Relaxed structures: MoGe2

The amount of W in MoGe2 was varied, by putting it in place of one Mo atom in cells of 24 and 12 atoms. In each cell the atoms and the lattice relaxed.

W substituting for Mo in MoGe2 (Pnma), 12.5% W, relaxed in PBEsol (GPAW):
24
Lattice="0 -6.8751 0 6.3265 -3.4376 -0.0011 -0.0014 3.4376 8.5469" pbc="T T T"
Ge 0.857 -4.302 0.356
Ge 0.857 -0.854 0.356
Ge 2.776 -6.016 1.131
Ge 2.777 -2.578 1.129
Mo 4.748 -7.735 1.463
Mo 4.748 -4.296 1.463
Mo 1.586 -4.297 2.81
Mo 1.586 -0.859 2.81
Ge 5.938 -6.016 3.137
Ge 5.939 -2.578 3.14
Ge 4.026 -4.296 3.921
Ge 4.026 -0.86 3.921
Ge 2.302 -6.016 4.619
Ge 2.302 -2.578 4.625
Ge 0.388 -4.295 5.404
Ge 0.388 -0.862 5.404
Mo 4.74 -6.016 5.737
Mo 4.739 -2.578 5.739
Mo 1.574 -2.578 7.081
W 1.577 0.859 7.086
Ge 3.551 -4.295 7.414
Ge 3.551 -0.862 7.414
Ge 5.462 -6.016 8.193
Ge 5.463 -2.578 8.198

W substituting for Mo in MoGe2 (Pnma), 25% W, relaxed in PBEsol (GPAW):
12
Lattice="0 -3.437 0 -6.332 0 0.0021 0.0028 0 -8.5446" pbc="T T T"
Ge -5.476 -0.859 -8.182
Ge -3.551 -2.578 -7.415
Mo -1.579 -0.859 -7.081
Mo -4.743 -0.859 -5.733
Ge -0.388 -2.578 -5.407
Ge -2.3 -0.859 -4.623
Ge -4.023 -2.578 -3.925
Ge -5.939 -0.859 -3.143
Mo -1.586 -2.578 -2.806
W -4.754 -2.578 -1.46
Ge -2.773 -0.859 -1.131
Ge -0.863 -2.578 -0.349
